Orthorhombic CdZnSiO4 from first principles

The starting structure is that of Zn2SiO4 (I-42d), with half of the Zn replaced by Cd in one ordered arrangement.

We optimised the atoms and lattice with plane-wave PBEsol in Quantum ESPRESSO, keeping the symmetry. We then ran the hybrid HSE06 (VASP) on the result. For comparison we relaxed it with the machine-learned potential MACE-MPA-0+D3(BJ).

Computing times, on virtual CPUs of a shared Intel Xeon server
Method | k-points | One run
PBEsol (Quantum ESPRESSO) | 5×5×5 | 3.7 min on 2 CPUs
r2SCAN (VASP) | 5×5×5 | not given
HSE06 (VASP) | 3×3×3 | not given
MACE-MPA-0+D3(BJ) | n/a | under 1 s on 1 CPU
One run is the wall time to compute the 14-atom cell from scratch, at fixed geometry with those k-points, plus any analysis of its bands, orbitals and charges, which differs between methods.

The crystal is orthorhombic (I212121). Its primitive cell in POSCAR format:
CdZnSiO4
1.0
-3.3525 3.5132 3.7089
3.3525 -3.5132 3.7089
3.3525 3.5132 -3.7089
O Si Zn Cd
8 2 2 2
Direct
0.5722 0.5756 0.0189
0.5617 0.0388 0.0857
0.0567 0.5533 0.4811
0.0469 0.4612 0.0228
0.4531 0.476 0.4143
0.9383 0.024 0.4772
0.9278 0.9467 0.0034
0.4433 0.9244 0.4966
0.25 0.6031 0.3531
0.75 0.8969 0.1469
0.8218 0.0718 0.75
0.6782 0.4282 0.25
0.1628 0.75 0.9128
0.3372 0.25 0.5872

Zn has 4 O at 1.97 to 1.98 Å; Cd has 4 O at 2.16 to 2.17 Å; Si has 4 O at 1.65 Å.

At 0 K, MACE-MPA-0+D3(BJ) finds no imaginary vibration at the zone centre.

Property | PBEsol | HSE06 | MACE-MPA-0+D3(BJ)
Band gap (eV) | 2.11 | 3.94 | n/a
Formation energy (eV/atom) | −1.958 | n/a | −2.085
Volume per atom (Å³) | 12.48 | n/a | 12.77
Bulk modulus (GPa) | n/a | n/a | 104

In PBEsol the gap is nearly direct; the valence edge is mainly O p; the conduction edge is mainly Cd s and O s.